Relaxed structures: MgMn2Rh3

One point defect at a time was put into MgMn2Rh3: Rh-on-Mn antisite; Rh vacancy (14-fold site). The perfect cell has 24 atoms. Its lattice was held, and the atoms relaxed.

A neutral Rh-on-Mn antisite in MgMn2Rh3 (P4/mmm), 24-atom cell, spin-polarized, relaxed in r2SCAN:
{"group": "I4mm", "cell": {"a": 6.068, "c": 18.401}, "sites": [["Mg", "2a", 0, 0, 0.0013], ["Mg", "2a", 0, 0, 0.4978], ["Mg", "4b", 0, 0.5, 0.4997], ["Mn", "2a", 0, 0, 0.3315], ["Mn", "2a", 0, 0, 0.6679], ["Mn", "2a", 0, 0, 0.8336], ["Mn", "4b", 0, 0.5, 0.1677], ["Mn", "4b", 0, 0.5, 0.3327], ["Rh", "2a", 0, 0, 0.1682], ["Rh", "8c", 0.2477, 0.2477, 0.5874], ["Rh", "8c", 0.2477, 0.2477, 0.7502], ["Rh", "8c", 0.2494, 0.2494, 0.9123]]}

A neutral Rh-on-Mn antisite in MgMn2Rh3 (P4/mmm), 24-atom cell, spin-polarized, relaxed in PBEsol:
{"group": "I4mm", "cell": {"a": 5.981, "c": 18.369}, "sites": [["Mg", "2a", 0, 0, 0.0008], ["Mg", "2a", 0, 0, 0.4979], ["Mg", "4b", 0, 0.5, 0.4995], ["Mn", "2a", 0, 0, 0.3284], ["Mn", "2a", 0, 0, 0.6683], ["Mn", "2a", 0, 0, 0.8346], ["Mn", "4b", 0, 0.5, 0.1687], ["Mn", "4b", 0, 0.5, 0.3319], ["Rh", "2a", 0, 0, 0.1703], ["Rh", "8c", 0.2444, 0.2444, 0.7512], ["Rh", "8c", 0.2461, 0.2461, 0.59], ["Rh", "8c", 0.249, 0.249, 0.4087]]}

A neutral Rh vacancy (14-fold site) in MgMn2Rh3 (P4/mmm), 24-atom cell, spin-polarized, relaxed in r2SCAN:
{"group": "I4/mmm", "cell": {"a": 6.068, "c": 18.401}, "sites": [["Mg", "8f", 0.25, 0.25, 0.25], ["Mn", "16m", 0.2485, 0.2485, 0.4181], ["Rh", "2a", 0, 0, 0], ["Rh", "4c", 0, 0.5, 0], ["Rh", "4e", 0, 0, 0.1623], ["Rh", "4e", 0, 0, 0.3376], ["Rh", "8g", 0, 0.5, 0.1613]]}

A neutral Rh vacancy (14-fold site) in MgMn2Rh3 (P4/mmm), 24-atom cell, spin-polarized, relaxed in PBEsol:
{"group": "I4/mmm", "cell": {"a": 5.981, "c": 18.369}, "sites": [["Mg", "8f", 0.25, 0.25, 0.25], ["Mn", "16m", 0.2451, 0.2451, 0.4202], ["Rh", "2a", 0, 0, 0], ["Rh", "4c", 0, 0.5, 0], ["Rh", "4e", 0, 0, 0.1567], ["Rh", "4e", 0, 0, 0.3415], ["Rh", "8g", 0, 0.5, 0.1568]]}
